Cubic Lu8CNO6 from first principles

Lu8CNO6 was derived from Sc4NO3 (Pm-3m) by replacing Sc by Lu, then replacing 50% of the N by C in an ordered pattern.

Method
The geometry is from r2SCAN (our DFT code, 500 eV cutoff) under symmetry constraints. Values from the hybrid HSE06 (our DFT code) and PBEsol (our DFT code) follow a separate relaxation.

Computing times, on virtual CPUs of a shared AMD EPYC server
Method | k-points | One run
r2SCAN (our DFT code) | 6×6×6 | 54 s on 1 CPU
r2SCAN (GPAW) | 6×6×6 | not given
PBEsol (our DFT code) | 6×6×6 | 37 s on 1 CPU
r2SCAN (our DFT code, second run) | 6×6×6 | 39 s on 1 CPU
HSE06 (our DFT code) | 6×6×6 | 77 s on 12 CPUs
One run is the wall time to compute the 16-atom cell from scratch, at fixed geometry with those k-points, plus any analysis of its bands, orbitals and charges, which differs between methods.

The formation energy's elemental references include diamond-cubic C. HSE06 tends to make a metal's bands too wide and its moments too large, so a GGA is often nearer to measurement. The density of states is a broadened average over interpolated bands, and can be 20% or more from the value at the Fermi level itself.

Properties
Property | Method and value
Formation energy (eV/atom) | r2SCAN gives −2.625, HSE06 gives −2.422, PBEsol gives −2.507
Volume per atom (Å³) | r2SCAN gives 13.02, HSE06 gives 13.16, PBEsol gives 12.79
Bulk modulus (GPa) | HSE06 gives 164, PBEsol gives 166
Density of states within 0.4 eV of E_F (states/eV per atom) | r2SCAN gives 0.26, HSE06 gives 0.22, PBEsol gives 0.26
Shear modulus (GPa) | HSE06 gives 117, PBEsol gives 114

It has no band gap in r2SCAN, and the states at the Fermi level are mainly Lu d. It has none in HSE06 either. The machine-learned potential MACE-MPA-0 disagrees on the shear modulus, giving 74 GPa.

Stability
At 0 K, PBEsol finds no imaginary vibration at the zone centre. Its r2SCAN energy of mixing from Lu4NO3 and Lu4CO3 in the Pm-3m structure is −4 meV/atom.

Structure
data_Lu8CNO6
_symmetry_space_group_name_H-M 'Fm-3m'
_symmetry_Int_Tables_number 225
_cell_length_a 9.411
_cell_length_b 9.411
_cell_length_c 9.411
_cell_angle_alpha 90
_cell_angle_beta 90
_cell_angle_gamma 90
loop_
_atom_site_label
_atom_site_fract_x
_atom_site_fract_y
_atom_site_fract_z
C1 0 0 0.5
N1 0 0 0
O1 0 0.25 0.25
Lu1 0.25 0.25 0.25
Lu2 0 0 0.2507